Relaxed structures: Y5Sc3Sb8

One point defect at a time was put into Y5Sc3Sb8: Sc-on-Y antisite (site 1 of 3); Sb vacancy (next to 2 Sc and 4 Y). The perfect cell has 32 atoms. Its lattice was held, and the atoms relaxed.

A neutral Sc-on-Y antisite (site 1 of 3) in Y5Sc3Sb8 (R-3m), 32-atom cell, relaxed in r2SCAN:
{"group": "R-3m", "cell": {"a": 8.623, "c": 42.071}, "sites": [["Sb", "6c", 0, 0, 0.1274], ["Sb", "6c", 0, 0, 0.3725], ["Sb", "18h", 0.0016, 0.5008, 0.6278], ["Sb", "18h", 0.0082, 0.5041, 0.8737], ["Sc", "3a", 0, 0, 0], ["Sc", "9d", 0, 0.5, 0.5], ["Sc", "9e", 0, 0.5, 0], ["Y", "3b", 0, 0, 0.5], ["Y", "6c", 0, 0, 0.2517], ["Y", "18h", 0.0004, 0.5002, 0.7498]]}

A neutral Sc-on-Y antisite (site 1 of 3) in Y5Sc3Sb8 (R-3m), 32-atom cell, relaxed in PBEsol:
{"group": "R-3m", "cell": {"a": 8.504, "c": 41.484}, "sites": [["Sb", "6c", 0, 0, 0.1275], ["Sb", "6c", 0, 0, 0.3724], ["Sb", "18h", 0.0018, 0.5009, 0.628], ["Sb", "18h", 0.0086, 0.5043, 0.8737], ["Sc", "3a", 0, 0, 0], ["Sc", "9d", 0, 0.5, 0.5], ["Sc", "9e", 0, 0.5, 0], ["Y", "3b", 0, 0, 0.5], ["Y", "6c", 0, 0, 0.2519], ["Y", "18h", 0.0003, 0.5001, 0.7499]]}

A neutral Sb vacancy (next to 2 Sc and 4 Y) in Y5Sc3Sb8 (R-3m), 32-atom cell, relaxed in r2SCAN:
31
Lattice="-4.3114 7.4676 0 4.3114 7.4676 0 0 -4.9784 -14.0238" pbc="T T T"
Sc -2.154 -1.149 -13.969
Sc -0.082 2.44 -13.969
Sb -0.023 -2.437 -12.376
Sb 2.099 1.238 -12.376
Sb 0.016 4.969 -12.419
Sb -2.172 1.254 -12.34
Y -0.009 0.005 -10.522
Y 2.151 3.737 -10.528
Y -2.162 3.757 -10.507
Y -0.023 7.461 -10.507
Sb 0.001 2.441 -8.7
Sb 2.198 6.247 -8.7
Sb -2.203 6.25 -8.687
Sb 0.001 9.957 -8.665
Sc -2.149 1.24 -7.01
Sc -4.307 4.972 -7.016
Y 0.014 4.97 -7.01
Sc -2.148 8.711 -7.016
Sb 0.002 -0.001 -5.347
Sb -2.182 3.691 -5.306
Sb 2.232 3.69 -5.29
Sb 0.024 7.512 -5.306
Y 0.038 2.491 -3.531
Y -2.145 6.217 -3.506
Y 2.173 6.19 -3.531
Y 0.048 9.929 -3.481
Sb 0.005 4.976 -1.656
Sb -2.1 8.731 -1.685
Sb 0.011 12.388 -1.685
Sc 2.155 3.734 -0.011
Y 4.266 7.494 -0.046

A neutral Sb vacancy (next to 2 Sc and 4 Y) in Y5Sc3Sb8 (R-3m), 32-atom cell, relaxed in PBEsol:
31
Lattice="-4.2522 7.3651 0 4.2522 7.3651 0 0 -4.9101 -13.8281" pbc="T T T"
Sc -2.123 -1.151 -13.786
Sc -0.065 2.414 -13.786
Sb -0.017 -2.403 -12.198
Sb -2.146 1.239 -12.182
Sb 2.073 1.216 -12.198
Sb 0.012 4.903 -12.244
Y -0.014 0.008 -10.381
Y -2.13 3.704 -10.362
Y 2.121 3.685 -10.382
Y -0.02 7.358 -10.362
Sb 0.001 2.404 -8.574
Sb -2.175 6.166 -8.561
Sb 2.171 6.162 -8.574
Sb 0.001 9.82 -8.54
Sc -2.121 1.224 -6.91
Y 0.019 4.899 -6.909
Sc -2.118 8.595 -6.916
Sc 0.002 12.267 -6.916
Sb 0.004 -0.002 -5.282
Sb -2.156 3.643 -5.241
Sb 2.208 3.636 -5.207
Sb 0.019 7.411 -5.241
Y 0.028 2.453 -3.475
Y -2.118 6.133 -3.454
Y 2.141 6.114 -3.475
Y 0.065 9.782 -3.416
Sb -2.071 8.613 -1.659
Sb 0.01 12.217 -1.659
Sb 0.004 4.908 -1.631
Y 4.189 7.401 -0.059
Sc 2.124 3.684 -0.014
